SnTiSi2O8 (I-4m2)

This crystal was built from HfGeSi2O8 (I-4m2; itself made from HfSiO4 by substitution) by replacing Hf by Sn, then replacing Ge by Ti.

We optimised the atoms and lattice with plane-wave PBEsol in VASP, keeping the symmetry. We then ran the hybrid HSE06 (VASP) and mBJ (VASP) on the result. For comparison we relaxed it with the machine-learned potential SevenNet-l3i5.

Computing times, on virtual CPUs of a shared server
Method | k-points | One run
PBEsol (VASP) | 6×6×6 | 1.8 min on 1 CPU
mBJ (VASP) | 6×6×6 | 13 min on 1 CPU
HSE06 (VASP) | 3×3×3 | 7.6 min on 4 CPUs
SevenNet-l3i5 | n/a | 1.7 s on 1 CPU
One run is the wall time to compute the 12-atom cell from scratch, at fixed geometry with those k-points, plus any analysis of its bands, orbitals and charges, which differs between methods.

{"space_group": "I-4m2 (No. 119)", "abc_angstrom": [6.39, 6.39, 5.991], "angles": [90, 90, 90], "sites": [["O", "8i", 0, 0.1833, 0.3108], ["O", "8i", 0.3066, 0, 0.0699], ["Si", "2d", 0.5, 0, 0.25], ["Si", "2b", 0, 0, 0.5], ["Ti", "2a", 0, 0, 0], ["Sn", "2c", 0, 0.5, 0.25]]}

Ti has 8 O at 2.00 to 2.20 Å; Si has 4 O at 1.63 to 1.64 Å; Sn has 8 O at 2.06 to 2.28 Å.

Property | Method and value
Band gap (eV) | PBEsol gives 2.79, HSE06 gives 4.52, mBJ gives 3.74
Formation energy (eV/atom) | PBEsol gives −2.560, SevenNet-l3i5 gives −2.414
Volume per atom (Å³) | PBEsol gives 10.19, SevenNet-l3i5 gives 10.46
Mean static permittivity | PBEsol gives 16.4
Bulk modulus (GPa) | PBEsol gives 221, SevenNet-l3i5 gives 217
Harmonic-mean electron mass (m_e) | PBEsol gives 2.236, mBJ gives 5.657
Harmonic-mean hole mass (m_e) | PBEsol gives 1.93, mBJ gives 2.44
Mean electronic permittivity | PBEsol gives 4.79

In PBEsol the gap is indirect; the valence edge is mainly O p; the conduction edge is mainly Ti d. Local-orbital PBE in the program CP2K disagrees on the harmonic-mean electron mass, giving 0.486 m_e.

At 0 K, PBEsol finds no imaginary vibration at the zone centre.